Hexagonal La2PtAgGe2 from first principles

This crystal was built from La2PtCdGe2 (P-6m2; itself made from LaAgSi by substitution) by replacing Cd by Ag.

Method
The geometry is from PBEsol (VASP, 500 eV cutoff) under symmetry constraints. Single-point runs followed with LAK (VASP). Values from the machine-learned potential PET-OMAD-S follow a separate relaxation.

Computing times, on virtual CPUs of a shared server
Method | k-points | One run
PBEsol (VASP) | 10×10×5 | 3.6 min on 1 CPU
LAK (VASP) | 10×10×5 | 6.6 min on 1 CPU
PET-OMAD-S | n/a | under 1 s on 1 CPU
One run is the wall time to compute the 6-atom cell from scratch, at fixed geometry with those k-points, plus any analysis of its bands, orbitals and charges, which differs between methods.

The density of states is a broadened average over interpolated bands, and can be 20% or more from the value at the Fermi level itself.

Structure
The crystal is hexagonal (P-6m2). Its primitive cell in extended XYZ format, in Å:
6
Lattice="4.4768 0 0 -2.2384 3.877 0 0 0 7.7217" pbc="T T T"
Ge 0 2.585 0
Ge 0 2.585 3.861
Ag 0 0 0
La 2.238 1.292 5.704
La 2.238 1.292 2.017
Pt 0 0 3.861

Stability
At 0 K, PET-OMAD-S finds no imaginary vibration in a supercell of 24 atoms.

Properties
Property | PBEsol | PET-OMAD-S | LAK
Formation energy (eV/atom) | −0.857 | −0.917 | n/a
Volume per atom (Å³) | 22.34 | 22.45 | n/a
Bulk modulus (GPa) | n/a | 79 | n/a
Density of states at E_F (states/eV per atom) | 0.61 | n/a | 0.42

It has no band gap in PBEsol.